Relaxed structures: MnS

Biaxial strain was applied to MnS in the (0001) plane. Positive strain is tensile. The atoms and the rest of the lattice relaxed, so that the only stress is the imposed one.

MnS (R-3m), -0.75% biaxial strain in the (0001) plane, spin-polarized, relaxed in PBE (VASP):
{"group": "R-3m", "cell": {"a": 3.612, "c": 8.885}, "sites": [["Mn", "3a", 0, 0, 0], ["S", "3b", 0, 0, 0.5]]}

MnS (R-3m), -1.5% biaxial strain in the (0001) plane, spin-polarized, relaxed in PBE (VASP):
{"group": "R-3m", "cell": {"a": 3.585, "c": 8.941}, "sites": [["Mn", "3a", 0, 0, 0], ["S", "3b", 0, 0, 0.5]]}

MnS (R-3m), -2.25% biaxial strain in the (0001) plane, spin-polarized, relaxed in PBE (VASP):
{"group": "R-3m", "cell": {"a": 3.558, "c": 8.998}, "sites": [["Mn", "3a", 0, 0, 0], ["S", "3b", 0, 0, 0.5]]}

MnS (R-3m), -2.25% biaxial strain in the (0001) plane, other dimensions held, spin-polarized, relaxed in PBE (VASP):
{"group": "R-3m", "cell": {"a": 3.558, "c": 8.829}, "sites": [["Mn", "3a", 0, 0, 0], ["S", "3b", 0, 0, 0.5]]}
